Relaxed structures: TiO2

In TiO2, one O atom in 16 was replaced by N or P. All runs used one cell of 24 atoms, in which the atoms and the lattice relaxed.

P substituting for O in TiO2 (P42/mnm), 1 in 16, spin-polarized, relaxed in PBEsol (Quantum ESPRESSO):
24
Lattice="-4.7576 4.7815 0.0001 -4.5774 -4.5997 -0.0003 4.6677 -0.0907 5.9774" pbc="T T T"
Ti -6.803 -2.195 0.015
P -3.515 -0.839 0.015
O -8.378 -0.628 0.015
O -1.007 0.906 0.015
O -5.513 0.987 0.014
Ti -7.126 1.955 0.014
O -1.327 -1.572 1.527
O -6.071 -1.258 1.49
Ti -0.083 -0.13 1.494
O -3.336 1.619 1.503
O -3.192 -3.268 1.612
Ti -4.752 0.377 1.653
O -0.991 0.902 2.82
Ti -2.376 -2.12 3.013
O 0.929 -0.896 2.992
O -3.738 -0.805 3.015
Ti -2.465 2.572 2.994
O -5.659 0.992 3.187
Ti -0.085 0.284 4.354
O -3.282 1.423 4.394
O -1.404 -1.349 4.517
Ti -4.751 -0.039 4.512
O 1.332 1.528 4.504
O -1.417 3.12 4.481
